Relaxed structures: SbO2

In SbO2, every O atom was replaced by S or Se. Each began in the structure of SbO2, and the atoms and the lattice relaxed within its symmetry.

SbO2 (C2/c), relaxed in LDA (SIESTA):
{"group": "C2/c", "cell": {"a": 12.002, "b": 4.895, "c": 5.315, "beta": 107.76}, "sites": [["O", "8f", 0.0927, 0.409, 0.4725], ["O", "8f", 0.182, 0.0739, 0.1425], ["Sb", "4d", 0.25, 0.25, 0.5], ["Sb", "4e", 0, 0.2603, 0.75]]}

SbS2 (C2/c), unstable to distortion according to a learned potential, relaxed in PBEsol (VASP):
{"group": "C2/c", "cell": {"a": 15.009, "b": 5.76, "c": 6.638, "beta": 104.33}, "sites": [["S", "8f", 0.0835, 0.3774, 0.4495], ["S", "8f", 0.1776, 0.0847, 0.1429], ["Sb", "4d", 0.25, 0.25, 0.5], ["Sb", "4e", 0, 0.2797, 0.75]]}

SbSe2 (C2/c), unstable to distortion according to a learned potential, relaxed in PBEsol (VASP):
{"group": "C2/c", "cell": {"a": 15.824, "b": 5.532, "c": 7.568, "beta": 90.3}, "sites": [["Sb", "4c", 0.25, 0.25, 0], ["Sb", "4e", 0, 0.2587, 0.25], ["Se", "8f", 0.0807, 0.3679, 0.9185], ["Se", "8f", 0.1625, 0.0611, 0.7035]]}

SbSe2 (C2/c), unstable to distortion according to a learned potential, relaxed in LDA (SIESTA) (doubtful: it relaxed to a cell whose proportions differ from the given one's by over 8%):
{"group": "C2/c", "cell": {"a": 16.061, "b": 5.165, "c": 7.546, "beta": 92.92}, "sites": [["Sb", "4c", 0.25, 0.25, 0], ["Sb", "4e", 0, 0.2086, 0.25], ["Se", "8f", 0.0787, 0.3778, 0.9202], ["Se", "8f", 0.1632, 0.099, 0.681]]}
